Monoclinic VTa2Nb2 from first principles

VTa2Nb2 was built from TiTa2Nb2 (C2/m) by replacing Ti by V.

How was it computed?
The geometry is from r2SCAN (500 eV cutoff) under symmetry constraints. Values from the hybrid HSE06, PBEsol and the machine-learned potential PET-OMAD-S follow a separate relaxation.

Computing times, on virtual CPUs of a shared AMD EPYC server
Method | k-points | One run
r2SCAN | 8×8×13 | 95 s on 1 CPU
PBEsol | 8×8×13 | 46 s on 1 CPU
r2SCAN+SOC | 8×8×13 | 1.7 min on 2 CPUs
HSE06 | 7×7×11 | 50 s on 6 CPUs
PET-OMAD-S | n/a | under 1 s on 1 CPU
One run is the wall time to compute the 5-atom cell from scratch, at fixed geometry with those k-points, plus any analysis of its bands, orbitals and charges, which differs between methods.

HSE06 tends to make a metal's bands too wide and its moments too large, so a GGA is often nearer to measurement. The density of states is a broadened average over interpolated bands, and can be 20% or more from the value at the Fermi level itself.

Where are the atoms?
The crystal is monoclinic (C2/m). Its primitive cell in JSON:
{"lattice_angstrom": [[6.6427, -2.2908, 0.004], [6.6427, 2.2908, 0.004], [-0.3996, 0.0, 2.8174]], "species": ["V", "Nb", "Nb", "Ta", "Ta"], "fractional": [[0.0, 0.0, 0.0], [0.4033, 0.4033, 0.6093], [0.5967, 0.5967, 0.3907], [0.1964, 0.1964, 0.7791], [0.8036, 0.8036, 0.2209]]}

What is known of its stability?
At 0 K, r2SCAN finds no imaginary vibration at the zone centre. In r2SCAN it is unstable against its elements.

What does the calculation predict?
Property | r2SCAN | HSE06 | PBEsol | PET-OMAD-S
Formation energy (eV/atom) | 0.049 | 0.045 | 0.047 | 0.045
Volume per atom (Å³) | 17.15 | 17.07 | 16.74 | 16.75
Bulk modulus (GPa) | n/a | n/a | 193 | 160
Density of states at E_F (states/eV per atom) | 1.43 | 0.95 | 1.51 | n/a
Shear modulus (GPa) | n/a | n/a | 48 | 21
Debye temperature from elasticity (K) | n/a | n/a | 265 | 176

It has no band gap in r2SCAN, and the states at the Fermi level are mainly Ta d, Nb d and V d. It has none in HSE06 either.